Relaxed structures: Na2AgSbBr6

One point defect at a time was put into Na2AgSbBr6: Br vacancy (site 2 of 2); Na interstitial. The perfect cell has 30 atoms. Its lattice was held, and the atoms relaxed.

Na2AgSbBr6 (R3), relaxed in r2SCAN:
{"group": "R3", "cell": {"a": 7.292, "c": 19.635}, "sites": [["Ag", "3a", 0, 0, 0.8051], ["Br", "9b", 0.0084, 0.3717, 0.5664], ["Br", "9b", 0.0158, 0.7015, 0.4004], ["Na", "3a", 0, 0, 0.5063], ["Na", "3a", 0, 0, 0.9992], ["Sb", "3a", 0, 0, 0.3116]]}

Na2AgSbBr6 (R3), relaxed in PBEsol:
{"group": "R3", "cell": {"a": 7.263, "c": 19.3}, "sites": [["Ag", "3a", 0, 0, 0.8053], ["Br", "9b", 0.0107, 0.3805, 0.5646], ["Br", "9b", 0.0152, 0.642, 0.0672], ["Na", "3a", 0, 0, 0.0021], ["Na", "3a", 0, 0, 0.5087], ["Sb", "3a", 0, 0, 0.3109]]}

A neutral Br vacancy (site 2 of 2) in Na2AgSbBr6 (R3), 30-atom cell, spin-polarized, relaxed in r2SCAN:
29
Lattice="-7.2917 0 0 3.6458 -6.3148 0 0 0 19.6346" pbc="T T T"
Br -2.477 -3.972 1.348
Br -5.883 -2.1 1.372
Br -2.607 -0.072 1.371
Ag -0.011 -4.158 2.645
Na -3.607 -2.047 3.389
Br -1.258 -5.996 4.596
Br 2.31 -4.353 4.6
Br -0.933 -2.078 4.593
Sb -3.601 -6.237 6.112
Na 0.004 -4.145 6.517
Br -6.004 -1.898 7.806
Br 1.505 -6.227 7.938
Br -2.567 -4.314 7.969
Ag -3.508 -1.989 9.135
Na 0.112 -0.226 9.926
Br -1.401 -2.424 11.097
Br -4.598 -0.4 11.125
Sb 0.225 -4.321 12.513
Na -3.544 -2.189 13.225
Br 0.97 -2.346 14.234
Br 1.147 -6.127 14.42
Br -2.448 -4.463 14.498
Ag -0.084 -0.035 15.86
Na -0.171 -4.195 16.34
Br -1.317 -1.816 17.63
Br -5.073 -0.187 17.698
Br -4.789 -4.161 17.783
Sb -3.716 -2.07 19.214
Na 3.589 -6.263 19.615

A neutral Br vacancy (site 2 of 2) in Na2AgSbBr6 (R3), 30-atom cell, spin-polarized, relaxed in PBEsol:
29
Lattice="-7.2633 0 0 3.6316 -6.2902 0 0 0 19.2997" pbc="T T T"
Na 3.591 -6.243 0.026
Br -2.412 -3.922 1.326
Br -2.648 -0.046 1.33
Br -5.855 -2.149 1.356
Ag 0 -4.134 2.626
Na -3.596 -2.029 3.37
Br -1.267 -5.908 4.484
Br 2.254 -4.364 4.487
Br -0.88 -2.074 4.479
Sb -3.591 -6.202 6.002
Na -0.01 -4.111 6.456
Br -5.941 -1.849 7.683
Br 1.501 -6.235 7.808
Br -2.621 -4.271 7.849
Ag -3.503 -1.967 8.979
Na 0.086 -0.228 9.822
Br -1.468 -2.455 10.883
Br -4.544 -0.384 10.932
Sb 0.17 -4.307 12.286
Na -3.555 -2.19 13.089
Br 0.91 -2.297 13.991
Br 1.207 -6.073 14.161
Br -2.38 -4.526 14.204
Ag -0.073 -0.035 15.586
Na -0.136 -4.19 16.097
Br -1.327 -1.776 17.298
Br -5.09 -0.241 17.341
Br -4.682 -4.182 17.424
Sb -3.683 -2.067 18.872

A neutral Na interstitial in Na2AgSbBr6 (R3), 30-atom cell, relaxed in r2SCAN:
31
Lattice="-7.2917 0 0 3.6458 -6.3148 0 0 0 19.6346" pbc="T T T"
Br -2.42 -3.9 1.21
Br -5.818 -2.12 1.21
Br -2.578 -0.067 1.21
Ag 0.04 -4.134 2.54
Na -3.606 -2.029 3.315
Br -1.342 -5.95 4.342
Br 2.304 -4.423 4.342
Br -0.842 -2.029 4.342
Sb -3.606 -6.239 5.942
Na 0.04 -4.134 6.136
Br 1.305 -6.233 7.893
Br -2.41 -4.18 7.893
Br -6.066 -1.989 7.893
Ag -3.606 -2.029 9.232
Na 0.04 -4.134 9.44
Na -3.606 -6.239 9.762
Br -1.007 -6.283 11.178
Br -4.867 -3.967 11.178
Br -1.297 -2.152 11.178
Sb 0.04 -4.134 12.886
Na -3.606 -2.029 13.016
Br 1.204 -6.071 14.473
Br -2.219 -4.173 14.473
Br 1.136 -2.158 14.473
Ag -3.606 -6.239 15.844
Na 0.04 -4.134 16.597
Br -4.604 -4.22 17.61
Br -1.209 -1.798 17.61
Br -5.004 -0.069 17.61
Sb -3.606 -2.029 19.142
Na -3.606 -6.239 19.551

A neutral Na interstitial in Na2AgSbBr6 (R3), 30-atom cell, relaxed in PBEsol:
31
Lattice="-7.2633 0 0 3.6316 -6.2902 0 0 0 19.2997" pbc="T T T"
Br -2.369 -3.881 1.243
Br -5.813 -2.15 1.243
Br -2.592 -0.033 1.243
Ag 0.04 -4.118 2.502
Na -3.591 -2.021 3.284
Br -1.353 -5.917 4.263
Br 2.295 -4.424 4.263
Br -0.822 -2.011 4.263
Sb -3.591 -6.214 5.865
Na 0.04 -4.118 5.998
Br 1.323 -6.268 7.689
Br -2.464 -4.154 7.689
Br -6.002 -1.931 7.689
Ag -3.591 -2.021 9.101
Na 0.04 -4.118 9.225
Na -3.591 -6.214 9.667
Br -0.934 -6.288 10.911
Br -4.857 -3.877 10.911
Br -1.352 -2.189 10.911
Sb 0.04 -4.118 12.642
Na -3.591 -2.021 12.878
Br 1.262 -6.002 14.24
Br -2.202 -4.234 14.24
Br 1.061 -2.118 14.24
Ag -3.591 -6.214 15.586
Na 0.04 -4.118 16.373
Br -4.513 -4.191 17.302
Br -1.251 -1.734 17.302
Br -5.01 -0.138 17.302
Sb -3.591 -2.021 18.824
Na -3.591 -6.214 19.286
